Relaxed structures: Ge2Te2Se

In Ge2Te2Se, every Ge atom was replaced by Sn or Pb. Each began in the structure of Ge2Te2Se, and the atoms and the lattice relaxed within its symmetry.

Ge2Te2Se (Cmc21), unstable to distortion according to a learned potential, relaxed in SG4 (VASP):
{"group": "Cmc2_1", "cell": {"a": 3.852, "b": 23.017, "c": 5.575}, "sites": [["Ge", "4a", 0, 0.112, 0.9743], ["Ge", "4a", 0, 0.314, 0.9633], ["Se", "4a", 0, 0.1109, 0.4609], ["Te", "4a", 0, 0.2926, 0.4612], ["Te", "4a", 0, 0.4792, 0.471]]}

Ge2Te2Se (Cmc21), unstable to distortion according to a learned potential, relaxed in r2SCAN (VASP):
{"group": "Cmc2_1", "cell": {"a": 3.944, "b": 23.312, "c": 5.822}, "sites": [["Ge", "4a", 0, 0.1089, 0.4934], ["Ge", "4a", 0, 0.3079, 0.5508], ["Se", "4a", 0, 0.1174, 0.0651], ["Te", "4a", 0, 0.2971, 0.0737], ["Te", "4a", 0, 0.4811, 0.9863]]}

Sn2Te2Se (Cmc21), relaxed in SG4 (VASP):
{"group": "Cmc2_1", "cell": {"a": 4.085, "b": 23.559, "c": 5.93}, "sites": [["Se", "4a", 0, 0.1091, 0.4661], ["Sn", "4a", 0, 0.1022, 0.9661], ["Sn", "4a", 0, 0.3104, 0.966], ["Te", "4a", 0, 0.2949, 0.4661], ["Te", "4a", 0, 0.4909, 0.4664]]}

Pb2Te2Se (Cmcm), unstable to distortion according to a learned potential, relaxed in SG4 (VASP):
{"group": "Cmcm", "cell": {"a": 4.39, "b": 22.724, "c": 6.119}, "sites": [["Pb", "4c", 0, 0.0947, 0.75], ["Pb", "4c", 0, 0.3022, 0.75], ["Se", "4c", 0, 0.1142, 0.25], ["Te", "4c", 0, 0.3049, 0.25], ["Te", "4c", 0, 0.4939, 0.75]]}

Pb2Te2Se (Cmcm), unstable to distortion according to a learned potential, relaxed in r2SCAN (VASP) (doubtful: it relaxed to a cell whose proportions differ from the given one's by over 8%):
{"group": "Cmcm", "cell": {"a": 4.337, "b": 24.599, "c": 6.133}, "sites": [["Pb", "4c", 0, 0.0988, 0.75], ["Pb", "4c", 0, 0.3087, 0.75], ["Se", "4c", 0, 0.1147, 0.25], ["Te", "4c", 0, 0.3008, 0.25], ["Te", "4c", 0, 0.4974, 0.25]]}

Sn2Te2Se (Cmc21), held on the lattice of Ge2Te2Se, relaxed in PBEsol (VASP):
{"group": "Cmc2_1", "cell": {"a": 3.892, "b": 23.137, "c": 5.626}, "sites": [["Se", "4a", 0, 0.1042, 0.0339], ["Sn", "4a", 0, 0.1036, 0.5338], ["Sn", "4a", 0, 0.3131, 0.5338], ["Te", "4a", 0, 0.2924, 0.0338], ["Te", "4a", 0, 0.4901, 0.0341]]}

Sn2Te2Se (started in Cmc21), held on the lattice of Ge2Te2Se, relaxed in SG4 (VASP):
{"group": "Cmcm", "cell": {"a": 3.852, "b": 23.016, "c": 5.576}, "sites": [["Se", "4c", 0, 0.102, 0.25], ["Sn", "4c", 0, 0.105, 0.75], ["Sn", "4c", 0, 0.3146, 0.75], ["Te", "4c", 0, 0.291, 0.25], ["Te", "4c", 0, 0.4893, 0.25]]}
